Relaxed structures: SrGa2Se4

In SrGa2Se4, every Ga atom was replaced by Al or In. Each began in the structure of SrGa2Se4, and the atoms and the lattice relaxed within its symmetry.

SrGa2Se4 (Cccm), relaxed in rSCAN (VASP):
{"group": "Cccm", "cell": {"a": 6.286, "b": 10.99, "c": 11.025}, "sites": [["Ga", "8l", 0.0016, 0.24, 0], ["Se", "8k", 0.25, 0.25, 0.1677], ["Se", "8l", 0.2344, 0.4169, 0.5], ["Sr", "4b", 0, 0.5, 0.25]]}

SrGa2Se4 (Cccm), relaxed in vdW-DF-cx (SIESTA):
{"group": "Cccm", "cell": {"a": 6.343, "b": 10.888, "c": 10.958}, "sites": [["Ga", "8l", 0.0016, 0.2378, 0], ["Se", "8k", 0.25, 0.25, 0.1727], ["Se", "8l", 0.2324, 0.4222, 0.5], ["Sr", "4b", 0, 0.5, 0.25]]}

SrAl2Se4 (Cccm), relaxed in rSCAN (VASP):
{"group": "Cccm", "cell": {"a": 6.209, "b": 11.029, "c": 11.061}, "sites": [["Al", "8l", 0.001, 0.2409, 0], ["Se", "8k", 0.25, 0.25, 0.1653], ["Se", "8l", 0.2356, 0.4149, 0.5], ["Sr", "4b", 0, 0.5, 0.25]]}

SrAl2Se4 (Cccm), relaxed in vdW-DF-cx (SIESTA):
{"group": "Cccm", "cell": {"a": 6.282, "b": 10.894, "c": 10.933}, "sites": [["Al", "8l", 0.0013, 0.2396, 0], ["Se", "8k", 0.25, 0.25, 0.1705], ["Se", "8l", 0.2352, 0.4201, 0.5], ["Sr", "4b", 0, 0.5, 0.25]]}

SrIn2Se4 (Cccm), relaxed in r2SCAN (VASP):
{"group": "Cccm", "cell": {"a": 6.799, "b": 11.03, "c": 11.139}, "sites": [["In", "8l", 0.0028, 0.2277, 0], ["Se", "8k", 0.25, 0.25, 0.1784], ["Se", "8l", 0.22, 0.4271, 0.5], ["Sr", "4b", 0, 0.5, 0.25]]}

SrIn2Se4 (Cccm), relaxed in PBEsol (Quantum ESPRESSO):
{"group": "Cccm", "cell": {"a": 6.727, "b": 10.807, "c": 10.964}, "sites": [["In", "8l", 0.0034, 0.2263, 0], ["Se", "8k", 0.25, 0.25, 0.1823], ["Se", "8l", 0.2175, 0.4312, 0.5], ["Sr", "4b", 0, 0.5, 0.25]]}

SrIn2Se4 (Cccm), relaxed in rSCAN (VASP):
{"group": "Cccm", "cell": {"a": 6.792, "b": 11.028, "c": 11.13}, "sites": [["In", "8l", 0.003, 0.2275, 0], ["Se", "8k", 0.25, 0.25, 0.1784], ["Se", "8l", 0.2197, 0.4269, 0.5], ["Sr", "4b", 0, 0.5, 0.25]]}

SrIn2Se4 (Cccm), relaxed in vdW-DF-cx (SIESTA):
{"group": "Cccm", "cell": {"a": 6.827, "b": 10.911, "c": 11.062}, "sites": [["In", "8l", 0.0041, 0.2251, 0], ["Se", "8k", 0.25, 0.25, 0.1835], ["Se", "8l", 0.217, 0.4315, 0.5], ["Sr", "4b", 0, 0.5, 0.25]]}

SrAl2Se4 (Cccm), held on the lattice of SrGa2Se4, relaxed in r2SCAN (VASP):
{"group": "Cccm", "cell": {"a": 6.29, "b": 10.979, "c": 11.036}, "sites": [["Al", "8l", 0.0011, 0.2404, 0], ["Se", "8k", 0.25, 0.25, 0.1651], ["Se", "8l", 0.2351, 0.4148, 0.5], ["Sr", "4b", 0, 0.5, 0.25]]}

SrAl2Se4 (Cccm), held on the lattice of SrGa2Se4, relaxed in PBEsol (Quantum ESPRESSO):
{"group": "Cccm", "cell": {"a": 6.236, "b": 10.78, "c": 10.852}, "sites": [["Al", "8l", 0.0013, 0.2399, 0], ["Se", "8k", 0.25, 0.25, 0.1697], ["Se", "8l", 0.2346, 0.4195, 0.5], ["Sr", "4b", 0, 0.5, 0.25]]}

SrAl2Se4 (Cccm), held on the lattice of SrGa2Se4, relaxed in rSCAN (VASP):
{"group": "Cccm", "cell": {"a": 6.281, "b": 10.987, "c": 11.033}, "sites": [["Al", "8l", 0.0011, 0.2404, 0], ["Se", "8k", 0.25, 0.25, 0.165], ["Se", "8l", 0.2349, 0.4147, 0.5], ["Sr", "4b", 0, 0.5, 0.25]]}

SrAl2Se4 (Cccm), held on the lattice of SrGa2Se4, relaxed in vdW-DF-cx (SIESTA):
{"group": "Cccm", "cell": {"a": 6.342, "b": 10.889, "c": 10.959}, "sites": [["Al", "8l", 0.0015, 0.239, 0], ["Se", "8k", 0.25, 0.25, 0.1698], ["Se", "8l", 0.2342, 0.4195, 0.5], ["Sr", "4b", 0, 0.5, 0.25]]}
